Relaxed structures: AuO2F6

Hydrostatic pressure was applied to AuO2F6. The atoms and the lattice relaxed at each pressure.

AuO2F6 (P-1), relaxed in vdW-DF-C09 (SIESTA):
{"group": "P-1", "cell": {"a": 4.742, "b": 4.975, "c": 5.041, "alpha": 93.64, "beta": 97.57, "gamma": 105.91}, "sites": [["Au", "1a", 0, 0, 0], ["F", "2i", 0.0353, 0.6679, 0.7973], ["F", "2i", 0.1979, 0.9188, 0.3347], ["F", "2i", 0.3814, 0.2242, 0.9285], ["O", "2i", 0.3819, 0.4499, 0.53]]}

AuO2F6 (P-1), at 1.5 GPa, relaxed in r2SCAN+D3(BJ) (VASP):
{"group": "P-1", "cell": {"a": 4.655, "b": 4.852, "c": 4.969, "alpha": 91.98, "beta": 98.77, "gamma": 104.66}, "sites": [["Au", "1a", 0, 0, 0], ["F", "2i", 0.0413, 0.6706, 0.8006], ["F", "2i", 0.2013, 0.909, 0.3381], ["F", "2i", 0.3785, 0.2275, 0.931], ["O", "2i", 0.3811, 0.4576, 0.5293]]}

AuO2F6 (P-1), at 1.5 GPa, relaxed in rev-vdW-DF2 (VASP):
{"group": "P-1", "cell": {"a": 4.725, "b": 4.896, "c": 4.994, "alpha": 92.48, "beta": 98.97, "gamma": 104.12}, "sites": [["Au", "1a", 0, 0, 0], ["F", "2i", 0.0473, 0.6713, 0.801], ["F", "2i", 0.2063, 0.916, 0.3397], ["F", "2i", 0.3725, 0.2273, 0.93], ["O", "2i", 0.3815, 0.4653, 0.5298]]}

AuO2F6 (P-1), at 1.5 GPa, relaxed in vdW-DF-C09 (SIESTA):
{"group": "P-1", "cell": {"a": 4.642, "b": 4.867, "c": 4.953, "alpha": 94.01, "beta": 97.4, "gamma": 104.57}, "sites": [["Au", "1a", 0, 0, 0], ["F", "2i", 0.0451, 0.6618, 0.7934], ["F", "2i", 0.2005, 0.9182, 0.3418], ["F", "2i", 0.3855, 0.2275, 0.9318], ["O", "2i", 0.3814, 0.4452, 0.5296]]}

AuO2F6 (P-1), at 3 GPa, relaxed in r2SCAN+D3(BJ) (VASP):
{"group": "P-1", "cell": {"a": 4.612, "b": 4.786, "c": 4.896, "alpha": 92.26, "beta": 99.11, "gamma": 104.03}, "sites": [["Au", "1a", 0, 0, 0], ["F", "2i", 0.0449, 0.6656, 0.7995], ["F", "2i", 0.2045, 0.9106, 0.3449], ["F", "2i", 0.3805, 0.2282, 0.9334], ["O", "2i", 0.3809, 0.4608, 0.5308]]}

AuO2F6 (P-1), at 3 GPa, relaxed in rev-vdW-DF2 (VASP):
{"group": "P-1", "cell": {"a": 4.661, "b": 4.825, "c": 4.932, "alpha": 92.65, "beta": 99.04, "gamma": 103.73}, "sites": [["Au", "1a", 0, 0, 0], ["F", "2i", 0.0501, 0.6663, 0.7998], ["F", "2i", 0.2077, 0.9161, 0.3454], ["F", "2i", 0.3774, 0.2285, 0.9323], ["O", "2i", 0.3803, 0.4632, 0.5301]]}

AuO2F6 (P-1), at 3 GPa, relaxed in vdW-DF-C09 (SIESTA):
{"group": "P-1", "cell": {"a": 4.573, "b": 4.802, "c": 4.894, "alpha": 94.08, "beta": 97.33, "gamma": 104.02}, "sites": [["Au", "1a", 0, 0, 0], ["F", "2i", 0.0486, 0.657, 0.7915], ["F", "2i", 0.2024, 0.9176, 0.3465], ["F", "2i", 0.3898, 0.2288, 0.9326], ["O", "2i", 0.3807, 0.4423, 0.5292]]}

AuO2F6 (P-1), at 4.5 GPa, relaxed in r2SCAN+D3(BJ) (VASP):
{"group": "P-1", "cell": {"a": 4.578, "b": 4.736, "c": 4.84, "alpha": 92.47, "beta": 99.35, "gamma": 103.69}, "sites": [["Au", "1a", 0, 0, 0], ["F", "2i", 0.0468, 0.6616, 0.7986], ["F", "2i", 0.2069, 0.9117, 0.3499], ["F", "2i", 0.3828, 0.2287, 0.9353], ["O", "2i", 0.3806, 0.462, 0.5318]]}

AuO2F6 (P-1), at 4.5 GPa, relaxed in rev-vdW-DF2 (VASP):
{"group": "P-1", "cell": {"a": 4.632, "b": 4.769, "c": 4.863, "alpha": 92.73, "beta": 99.57, "gamma": 103.31}, "sites": [["Au", "1a", 0, 0, 0], ["F", "2i", 0.0516, 0.6619, 0.7992], ["F", "2i", 0.2108, 0.917, 0.3522], ["F", "2i", 0.3791, 0.2288, 0.9346], ["O", "2i", 0.3805, 0.4672, 0.5316]]}

AuO2F6 (P-1), at 4.5 GPa, relaxed in vdW-DF-C09 (SIESTA):
{"group": "P-1", "cell": {"a": 4.513, "b": 4.759, "c": 4.843, "alpha": 94.12, "beta": 97.18, "gamma": 103.68}, "sites": [["Au", "1a", 0, 0, 0], ["F", "2i", 0.0513, 0.6535, 0.7895], ["F", "2i", 0.2037, 0.9169, 0.3502], ["F", "2i", 0.3941, 0.2309, 0.9344], ["O", "2i", 0.3804, 0.4385, 0.5288]]}
